MnFe3Pd2Pt2 (P4mm)

MnFe3Pd2Pt2 was derived from MnFe3Pd2Ni2 (P4mm; itself made from NiFe by substitution) by replacing Ni by Pt.

VASP relaxed the cell in PBE, with PBE PAW potentials (Mn_pv, Fe, Pd, Pt), a 500 eV cutoff, Gaussian smearing of 0.1 eV. That geometry also served for r2SCAN (VASP). A copy was also relaxed with the machine-learned potential PET-OMat-S.

Computing times, on virtual CPUs of a shared server
Method | k-points | Work | Runs | Total CPU time
PBE (VASP) | 13×13×3 | 4 cells of 8 atoms, relaxed | 27 | 4.6 h
r2SCAN (VASP) | 13×13×3 | 2 cells of 8 atoms, fixed geometry | 13 | 2.5 h
PET-OMat-S | n/a | 4 cells of 8 atoms, relaxed, some with phonons and elastic constants | 166 | 0.8 min
This crystal was computed as one of a series. A total includes any relaxation, mostly from another method's geometry, and further runs for band edges, spin states, other properties or references, whose cells and meshes can differ.

The formation energy's elemental references include antiferromagnetic fcc Mn. The density of states is a broadened average over interpolated bands, and can be 20% or more from the value at the Fermi level itself. The spins were started parallel, and another order may lie lower.

data_MnFe3Pd2Pt2
_symmetry_space_group_name_H-M 'P4mm'
_symmetry_Int_Tables_number 99
_cell_length_a 2.756
_cell_length_b 2.756
_cell_length_c 14.922
_cell_angle_alpha 90
_cell_angle_beta 90
_cell_angle_gamma 90
loop_
_atom_site_label
_atom_site_fract_x
_atom_site_fract_y
_atom_site_fract_z
Mn1 0 0 0.9998
Fe1 0 0 0.2513
Fe2 0 0 0.5002
Fe3 0 0 0.7486
Pt1 0.5 0.5 0.1272
Pt2 0.5 0.5 0.3761
Pd1 0.5 0.5 0.6253
Pd2 0.5 0.5 0.8716

At 0 K, PET-OMat-S finds no imaginary vibration in a supercell of 32 atoms.

Property | Method and value
Formation energy (eV/atom) | PBE gives −0.161, PET-OMat-S gives −0.171
Spin moment per atom (μB) | PBE gives 1.76, r2SCAN gives 1.87
Volume per atom (Å³) | PBE gives 14.17, PET-OMat-S gives 14.17
Bulk modulus (GPa) | PET-OMat-S gives 155
Density of states at E_F (states/eV per atom) | PBE gives 0.69, r2SCAN gives 0.59

It has no band gap in PBE. Local-orbital PBE in the program CP2K has no result, as it didn't converge within the allowed steps.